Relaxed structures: Ca3MnNiO6

One point defect at a time was put into Ca3MnNiO6: Mn vacancy; O interstitial. The perfect cell has 44 atoms. Its lattice was held, and the atoms relaxed.

Ca3MnNiO6 (R-3c), spin-polarized, not the ground state, relaxed in r2SCAN+rVV10:
{"group": "R-3c", "cell": {"a": 9.066, "c": 10.46}, "sites": [["Ca", "18e", 0, 0.3631, 0.75], ["Mn", "6b", 0, 0, 0], ["Ni", "6a", 0, 0, 0.25], ["O", "36f", 0.0302, 0.1803, 0.8914]]}

A neutral Mn vacancy in Ca3MnNiO6 (R-3c), 44-atom cell, spin-polarized, not the ground state, relaxed in PBEsol:
{"group": "R-3", "cell": {"a": 9.035, "c": 20.864}, "sites": [["Ca", "18f", 0.0091, 0.3706, 0.6274], ["Ca", "18f", 0.0101, 0.6352, 0.8714], ["Mn", "3b", 0, 0, 0.5], ["Mn", "6c", 0, 0, 0.2491], ["Ni", "6c", 0, 0, 0.0962], ["Ni", "6c", 0, 0, 0.3748], ["O", "18f", 0.0172, 0.1895, 0.059], ["O", "18f", 0.0233, 0.8408, 0.7998], ["O", "18f", 0.0317, 0.8561, 0.308], ["O", "18f", 0.0382, 0.1787, 0.5556]]}

A neutral Mn vacancy in Ca3MnNiO6 (R-3c), 44-atom cell, spin-polarized, not the ground state, relaxed in r2SCAN+rVV10:
{"group": "R-3", "cell": {"a": 9.066, "c": 20.92}, "sites": [["Ca", "18f", 0.0041, 0.3695, 0.6272], ["Ca", "18f", 0.0074, 0.632, 0.8715], ["Mn", "3b", 0, 0, 0.5], ["Mn", "6c", 0, 0, 0.2476], ["Ni", "6c", 0, 0, 0.0976], ["Ni", "6c", 0, 0, 0.3741], ["O", "18f", 0.0247, 0.8435, 0.8024], ["O", "18f", 0.0267, 0.191, 0.0599], ["O", "18f", 0.0269, 0.8498, 0.3058], ["O", "18f", 0.029, 0.1775, 0.5555]]}

A neutral O interstitial in Ca3MnNiO6 (R-3c), 44-atom cell, spin-polarized, not the ground state, relaxed in r2SCAN:
45
Lattice="-4.5512 -2.6277 6.9937 0 -5.2553 -6.9937 4.5512 -2.6277 6.9937" pbc="T T T"
Ni -0.481 -5.269 -4.411
O -0.844 -6.498 -2.903
O -0.594 -3.89 -2.905
O 1.657 -5.462 -2.582
Mn 0.058 -5.256 -1.722
O 0.511 -6.663 -0.551
O -1.532 -5.048 -0.636
O 0.883 -4.015 -0.562
Ca 1.616 -8.109 0.817
O -2.986 -7.613 0.751
Ca -3.278 -5.273 0.861
Ni -0.021 -5.251 0.875
Ca 1.633 -2.316 0.881
O 3.649 -6.652 1.064
O -0.633 -1.378 1.052
O -3.169 -7.832 2.168
O -1.452 -5.527 2.339
O 0.555 -3.802 2.35
O 1.021 -6.43 2.378
Ca 2.907 -4.985 2.619
Ca -1.642 -2.9 2.576
Ca -1.063 -7.918 2.785
Mn 0.04 -5.233 3.489
Ca -2.907 -5.565 4.306
Ca 1.287 -2.543 4.316
Ca 1.675 -7.639 4.417
O 1.516 -4.95 4.617
O -0.983 -4.106 4.601
O -0.453 -6.643 4.666
O 0.476 -9.106 5.734
O -3.667 -3.84 5.753
O 2.976 -2.871 5.819
Ca -1.566 -2.428 6.007
Ca 3.297 -5.278 6.091
Ni 0.012 -5.23 6.097
Ca -1.628 -8.038 6.201
Mn 4.466 -2.629 6.843
O -0.993 -6.377 7.605
O 1.487 -5.524 7.554
O -0.532 -3.819 7.605
Mn 0.018 -5.257 8.704
O 0.572 -6.703 9.817
O 1.024 -4.086 9.849
O -1.446 -5.019 9.881
Ni 0.037 -5.287 11.284

A neutral O interstitial in Ca3MnNiO6 (R-3c), 44-atom cell, spin-polarized, not the ground state, relaxed in PBEsol:
45
Lattice="-4.5177 -2.6083 6.9547 0 -5.2165 -6.9547 4.5177 -2.6083 6.9547" pbc="T T T"
Ni -0.499 -5.237 -4.377
O -0.844 -6.454 -2.891
O -0.6 -3.858 -2.888
O 1.654 -5.425 -2.574
Mn 0.06 -5.216 -1.717
O -1.52 -5.021 -0.629
O 0.878 -3.975 -0.563
O 0.521 -6.617 -0.548
Ca 1.609 -8.057 0.813
O -2.962 -7.56 0.759
Ca -3.256 -5.228 0.853
Ni -0.014 -5.216 0.872
Ca 1.63 -2.313 0.86
O -0.619 -1.378 1.049
O 3.616 -6.608 1.06
O -3.173 -7.692 2.185
O -1.443 -5.467 2.315
O 0.569 -3.776 2.329
O 1.001 -6.394 2.354
Ca 2.884 -4.955 2.602
Ca -1.628 -2.881 2.56
Ca -1.06 -7.864 2.768
Mn 0.039 -5.196 3.466
Ca -2.88 -5.522 4.28
Ca 1.274 -2.537 4.296
Ca 1.661 -7.575 4.392
O -0.467 -6.593 4.64
O 1.51 -4.932 4.596
O -0.965 -4.065 4.578
O 0.48 -9.032 5.699
O -3.624 -3.814 5.718
O 2.956 -2.856 5.773
Ca -1.556 -2.403 5.977
Ni 0.013 -5.194 6.064
Ca 3.28 -5.242 6.058
Ca -1.62 -7.988 6.168
Mn 4.441 -2.611 6.807
O 1.485 -5.474 7.512
O -0.977 -6.344 7.558
O -0.538 -3.792 7.557
Mn 0.018 -5.218 8.659
O 0.571 -6.655 9.77
O -1.447 -4.984 9.825
O 1.007 -4.05 9.804
Ni 0.029 -5.246 11.23

A neutral O interstitial in Ca3MnNiO6 (R-3c), 44-atom cell, spin-polarized, not the ground state, relaxed in r2SCAN+rVV10:
45
Lattice="-4.5332 -2.6173 6.9734 0 -5.2345 -6.9734 4.5332 -2.6173 6.9734" pbc="T T T"
Ni -0.489 -5.248 -4.397
O -0.846 -6.474 -2.895
O -0.593 -3.869 -2.897
O 1.652 -5.444 -2.58
Mn 0.057 -5.235 -1.719
O 0.514 -6.641 -0.552
O -1.527 -5.028 -0.63
O 0.885 -3.997 -0.561
Ca 1.613 -8.084 0.812
O -2.97 -7.581 0.755
Ca -3.273 -5.25 0.857
Ni -0.019 -5.231 0.871
Ca 1.632 -2.301 0.879
O -0.63 -1.376 1.05
O 3.633 -6.623 1.062
O -3.161 -7.798 2.173
O -1.45 -5.504 2.329
O 0.557 -3.786 2.34
O 1.017 -6.41 2.368
Ca 2.893 -4.96 2.611
Ca -1.638 -2.894 2.568
Ca -1.055 -7.887 2.773
Mn 0.04 -5.214 3.477
Ca -2.891 -5.549 4.293
Ca 1.273 -2.537 4.303
Ca 1.669 -7.602 4.404
O 1.513 -4.935 4.606
O -0.977 -4.084 4.587
O -0.459 -6.618 4.653
O 0.482 -9.065 5.719
O -3.645 -3.827 5.738
O 2.966 -2.859 5.795
Ca -1.568 -2.412 5.988
Ca 3.292 -5.258 6.073
Ni 0.01 -5.208 6.079
Ca -1.625 -8.013 6.183
Mn 4.452 -2.618 6.826
O 1.487 -5.497 7.532
O -0.986 -6.357 7.581
O -0.537 -3.801 7.582
Mn 0.018 -5.235 8.68
O 0.573 -6.678 9.792
O 1.021 -4.065 9.823
O -1.445 -5.001 9.852
Ni 0.034 -5.266 11.255
